Relaxed structures: Na2MnSnO4

In Na2MnSnO4, one Mn atom in 4 was replaced by Al or Fe. All runs used one cell of 32 atoms, in which the atoms and the lattice relaxed.

Na2MnSnO4 (P2/m), spin-polarized, relaxed in PBEsol:
{"group": "P2/m", "cell": {"a": 5.543, "b": 3.168, "c": 5.734, "beta": 109.33}, "sites": [["Mn", "1f", 0, 0.5, 0.5], ["Na", "1a", 0, 0, 0], ["Na", "1e", 0.5, 0.5, 0], ["O", "2m", 0.2479, 0, 0.6988], ["O", "2n", 0.2756, 0.5, 0.2843], ["Sn", "1g", 0.5, 0, 0.5]]}

Na2MnSnO4 (P2/m), spin-polarized, relaxed in r2SCAN:
{"group": "P2/m", "cell": {"a": 5.536, "b": 3.172, "c": 5.698, "beta": 108.98}, "sites": [["Mn", "1f", 0, 0.5, 0.5], ["Na", "1a", 0, 0, 0], ["Na", "1e", 0.5, 0.5, 0], ["O", "2m", 0.2551, 0, 0.7038], ["O", "2n", 0.2769, 0.5, 0.286], ["Sn", "1g", 0.5, 0, 0.5]]}

Al substituting for Mn in Na2MnSnO4 (P2/m), 1 in 4, spin-polarized, relaxed in PBEsol:
{"group": "C2/m", "cell": {"a": 10.92, "b": 12.701, "c": 6.553, "beta": 123.8}, "sites": [["Al", "2d", 0, 0.5, 0.5], ["Mn", "2c", 0, 0, 0.5], ["Mn", "4h", 0, 0.2483, 0.5], ["Na", "2a", 0, 0, 0], ["Na", "2b", 0, 0.5, 0], ["Na", "4g", 0, 0.2516, 0], ["Na", "8j", 0.248, 0.1248, 0.9956], ["O", "4i", 0.2227, 0.5, 0.7056], ["O", "4i", 0.2437, 0, 0.7084], ["O", "8j", 0.0164, 0.387, 0.3091], ["O", "8j", 0.0231, 0.1252, 0.2919], ["O", "8j", 0.245, 0.2478, 0.7135], ["Sn", "8j", 0.2479, 0.3755, 0.5026]]}

Al substituting for Mn in Na2MnSnO4 (P2/m), 1 in 4, spin-polarized, relaxed in r2SCAN:
{"group": "C2/m", "cell": {"a": 10.918, "b": 12.708, "c": 6.539, "beta": 123.89}, "sites": [["Al", "2d", 0, 0.5, 0.5], ["Mn", "2c", 0, 0, 0.5], ["Mn", "4h", 0, 0.2485, 0.5], ["Na", "2a", 0, 0, 0], ["Na", "2b", 0, 0.5, 0], ["Na", "4g", 0, 0.2517, 0], ["Na", "8j", 0.2484, 0.1246, 0.9962], ["O", "4i", 0.2229, 0.5, 0.705], ["O", "4i", 0.2447, 0, 0.7082], ["O", "8j", 0.0169, 0.3876, 0.3091], ["O", "8j", 0.0235, 0.1252, 0.2897], ["O", "8j", 0.2458, 0.2477, 0.7133], ["Sn", "8j", 0.2481, 0.3756, 0.503]]}

Fe substituting for Mn in Na2MnSnO4 (P2/m), 1 in 4, spin-polarized, relaxed in PBEsol:
{"group": "C2/m", "cell": {"a": 11.059, "b": 12.664, "c": 6.52, "beta": 124.08}, "sites": [["Fe", "2d", 0, 0.5, 0.5], ["Mn", "2c", 0, 0, 0.5], ["Mn", "4h", 0, 0.2498, 0.5], ["Na", "2a", 0, 0, 0], ["Na", "2b", 0, 0.5, 0], ["Na", "4g", 0, 0.2509, 0], ["Na", "8j", 0.2491, 0.3759, 0.9984], ["O", "4i", 0.2421, 0.5, 0.7131], ["O", "4i", 0.2446, 0, 0.7146], ["O", "8j", 0.0238, 0.1255, 0.297], ["O", "8j", 0.0243, 0.3783, 0.3044], ["O", "8j", 0.2458, 0.2492, 0.7158], ["Sn", "8j", 0.2495, 0.1248, 0.4987]]}

Fe substituting for Mn in Na2MnSnO4 (P2/m), 1 in 4, spin-polarized, relaxed in r2SCAN:
{"group": "C2/m", "cell": {"a": 11.068, "b": 12.666, "c": 6.508, "beta": 124.27}, "sites": [["Fe", "2d", 0, 0.5, 0.5], ["Mn", "2c", 0, 0, 0.5], ["Mn", "4h", 0, 0.2496, 0.5], ["Na", "2a", 0, 0, 0], ["Na", "2b", 0, 0.5, 0], ["Na", "4g", 0, 0.2509, 0], ["Na", "8j", 0.2485, 0.376, 0.9976], ["O", "4i", 0.2444, 0.5, 0.7135], ["O", "4i", 0.2453, 0, 0.7142], ["O", "8j", 0.025, 0.1254, 0.2948], ["O", "8j", 0.0258, 0.3777, 0.3024], ["O", "8j", 0.2464, 0.2492, 0.7152], ["Sn", "8j", 0.2495, 0.1248, 0.4985]]}
